Trigonal AgGaSSe from first principles

AgGaSSe was derived from InGaSSe (P3m1; itself made from InSe by substitution) by replacing In by Ag.

Method
We optimised the atoms and lattice with plane-wave PBE+D3(BJ) in GPAW, keeping the symmetry.

Computing times, on virtual CPUs of a shared Intel Xeon (Granite Rapids) server
Method | k-points | One run
PBE+D3(BJ) (GPAW) | 12×12×3 | not given
r2SCAN+D3(BJ)-ATM (our DFT code) | 12×12×3 | 6.6 min on 2 CPUs
HSE06 (our DFT code) | 7×7×2 | 2.8 min on 4 CPUs
One run is the wall time to compute the 8-atom cell from scratch, at fixed geometry with those k-points, plus any analysis of its bands, orbitals and charges, which differs between methods.

A machine-learned potential finds that this structure, once disturbed, distorts and gains at least 318 meV per atom. The density of states is a broadened average over interpolated bands, and can be 20% or more from the value at the Fermi level itself. The formation energy's elemental references include the S8 molecule.

Structure
The crystal is trigonal (P3m1). Its primitive cell in fractional coordinates:
a, b, c = 3.958, 3.958, 13.879 Å; α, β, γ = 90°, 90°, 120°
S 0.6667 0.3333 0.3714
S 0.6667 0.3333 0.6469
Ga 0.3333 0.6667 0.583
Ga 0.6667 0.3333 0.089
Se 0 0 0.1682
Se 0 0 0.835
Ag 0.3333 0.6667 0.3991
Ag 0.6667 0.3333 0.9073

Properties
Formation energy (eV/atom): PBE+D3(BJ) gives −0.037
Volume per atom (Å³): PBE+D3(BJ) gives 23.54
Density of states at E_F (states/eV per atom): PBE+D3(BJ) gives 0.55

It has no band gap in PBE+D3(BJ).

Experiment
A sample of this composition has been made, with a cell that fits I-42d (Tang et al., 2003).